LaLuY2O6 (I-42m)

This crystal was modelled from LaLuAl2O6 (I-42m; itself made from LaAlO3 by substitution) by replacing Al by Sc, then replacing Sc by Y.

Structure relaxed by r2SCAN in our DFT code. Also run on that structure: the hybrid HSE03 (our DFT code). Relaxed separately: PBEsol (our DFT code) and the machine-learned potential SevenNet-l3i5.

Computing times, on virtual CPUs of a shared Intel Xeon (Granite Rapids) server
Method | k-points | One run
r2SCAN (our DFT code) | 8×8×8 | 3.7 min on 1 CPU
r2SCAN (VASP) | 8×8×8 | not given
PBEsol (our DFT code) | 8×8×8 | 2.6 min on 1 CPU
r2SCAN (our DFT code, second run) | 8×8×8 | 1.9 min on 1 CPU
HSE03 (our DFT code) | 5×5×5 | 3.8 min on 2 CPUs
SevenNet-l3i5 | n/a | under 1 s on 1 CPU
One run is the wall time to compute the 10-atom cell from scratch, at fixed geometry with those k-points, plus any analysis of its bands, orbitals and charges, which differs between methods.

A machine-learned potential finds that this structure, once disturbed, distorts and gains at least 252 meV per atom.

{"space_group": "I-42m (No. 121)", "abc_angstrom": [5.905, 5.905, 8.431], "angles": [90, 90, 90], "sites": [["O", "8i", 0.3448, 0.3448, 0.2245], ["O", "4c", 0, 0.5, 0], ["Y", "4d", 0, 0.5, 0.25], ["La", "2a", 0, 0, 0], ["Lu", "2b", 0, 0, 0.5]]}

La has 8 O at 2.66 to 2.95 Å; Y has 6 O at 2.11 to 2.24 Å; Lu has 4 O at 2.29 Å.

Band gap (eV): r2SCAN gives 3.32, HSE03 gives 3.99, PBEsol gives 2.83
Formation energy (eV/atom): r2SCAN gives −3.456, PBEsol gives −3.231, SevenNet-l3i5 gives −3.175
Volume per atom (Å³): r2SCAN gives 14.70, PBEsol gives 14.42, SevenNet-l3i5 gives 15.04
Harmonic-mean electron mass (m_e): r2SCAN gives 1.308, PBEsol gives 1.023

In r2SCAN the gap is nearly direct; the valence edge is mainly O p; the conduction edge is mainly La d and Lu d. In VASP, r2SCAN gives a harmonic-mean electron mass of 1.082 m_e.

At 0 K, SevenNet-l3i5 finds it unstable, with imaginary vibration at the zone centre (down to 272i cm⁻¹).